Relaxed structures: NiB

Biaxial strain was applied to NiB in the (100) plane. Positive strain is tensile. The atoms and the rest of the lattice relaxed, so that the only stress is the imposed one.

NiB (Cmcm), relaxed in AM05 (VASP):
{"group": "Cmcm", "cell": {"a": 2.872, "b": 7.316, "c": 2.97}, "sites": [["B", "4c", 0, 0.4317, 0.25], ["Ni", "4c", 0, 0.1468, 0.25]]}

NiB (Cmcm), -1.2% biaxial strain in the (100) plane, relaxed in PBEsol (our DFT code):
{"group": "Cmcm", "cell": {"a": 2.935, "b": 7.219, "c": 2.933}, "sites": [["B", "4c", 0, 0.4314, 0.75], ["Ni", "4c", 0, 0.1467, 0.75]]}

NiB (Cmcm), -1.2% biaxial strain in the (100) plane, relaxed in AM05 (VASP):
{"group": "Cmcm", "cell": {"a": 2.917, "b": 7.228, "c": 2.935}, "sites": [["B", "4c", 0, 0.4312, 0.25], ["Ni", "4c", 0, 0.1466, 0.25]]}

NiB (Cmcm), -1.2% biaxial strain in the (100) plane, relaxed in r2SCAN (our DFT code):
{"group": "Cmcm", "cell": {"a": 2.96, "b": 7.217, "c": 2.926}, "sites": [["B", "4c", 0, 0.4315, 0.75], ["Ni", "4c", 0, 0.1467, 0.75]]}

NiB (Cmcm), -1.2% biaxial strain in the (100) plane, relaxed in LDA (SIESTA):
{"group": "Cmcm", "cell": {"a": 2.918, "b": 7.157, "c": 2.911}, "sites": [["B", "4c", 0, 0.4307, 0.75], ["Ni", "4c", 0, 0.147, 0.75]]}

NiB (Cmcm), -2.4% biaxial strain in the (100) plane, relaxed in AM05 (VASP):
{"group": "Cmcm", "cell": {"a": 2.958, "b": 7.141, "c": 2.899}, "sites": [["B", "4c", 0, 0.4306, 0.75], ["Ni", "4c", 0, 0.1465, 0.75]]}

NiB (Cmcm), -2.4% biaxial strain in the (100) plane, relaxed in LDA (SIESTA):
{"group": "Cmcm", "cell": {"a": 2.959, "b": 7.07, "c": 2.875}, "sites": [["B", "4c", 0, 0.4302, 0.75], ["Ni", "4c", 0, 0.1468, 0.75]]}

NiB (Cmcm), -3.6% biaxial strain in the (100) plane, relaxed in PBEsol (our DFT code):
{"group": "Cmcm", "cell": {"a": 3.015, "b": 7.043, "c": 2.861}, "sites": [["B", "4c", 0, 0.4303, 0.75], ["Ni", "4c", 0, 0.1466, 0.75]]}

NiB (Cmcm), -3.6% biaxial strain in the (100) plane, relaxed in AM05 (VASP):
{"group": "Cmcm", "cell": {"a": 2.998, "b": 7.053, "c": 2.863}, "sites": [["B", "4c", 0, 0.4301, 0.75], ["Ni", "4c", 0, 0.1464, 0.75]]}

NiB (Cmcm), -3.6% biaxial strain in the (100) plane, relaxed in r2SCAN (our DFT code):
{"group": "Cmcm", "cell": {"a": 3.036, "b": 7.042, "c": 2.855}, "sites": [["B", "4c", 0, 0.4305, 0.75], ["Ni", "4c", 0, 0.1467, 0.75]]}

NiB (Cmcm), -3.6% biaxial strain in the (100) plane, relaxed in LDA (SIESTA):
{"group": "Cmcm", "cell": {"a": 2.996, "b": 6.983, "c": 2.84}, "sites": [["B", "4c", 0, 0.4298, 0.75], ["Ni", "4c", 0, 0.1466, 0.75]]}

NiB (Cmcm), -3.6% biaxial strain in the (100) plane, other dimensions held, relaxed in PBEsol (our DFT code):
{"group": "Cmcm", "cell": {"a": 2.892, "b": 7.043, "c": 2.861}, "sites": [["B", "4c", 0, 0.4303, 0.75], ["Ni", "4c", 0, 0.147, 0.75]]}

NiB (Cmcm), -3.6% biaxial strain in the (100) plane, other dimensions held, relaxed in AM05 (VASP):
{"group": "Cmcm", "cell": {"a": 2.872, "b": 7.053, "c": 2.863}, "sites": [["B", "4c", 0, 0.4301, 0.75], ["Ni", "4c", 0, 0.1469, 0.75]]}

NiB (Cmcm), -3.6% biaxial strain in the (100) plane, other dimensions held, relaxed in r2SCAN (our DFT code):
{"group": "Cmcm", "cell": {"a": 2.921, "b": 7.042, "c": 2.855}, "sites": [["B", "4c", 0, 0.4304, 0.75], ["Ni", "4c", 0, 0.147, 0.75]]}

NiB (Cmcm), -3.6% biaxial strain in the (100) plane, other dimensions held, relaxed in LDA (SIESTA):
{"group": "Cmcm", "cell": {"a": 2.877, "b": 6.983, "c": 2.84}, "sites": [["B", "4c", 0, 0.4298, 0.75], ["Ni", "4c", 0, 0.1471, 0.75]]}
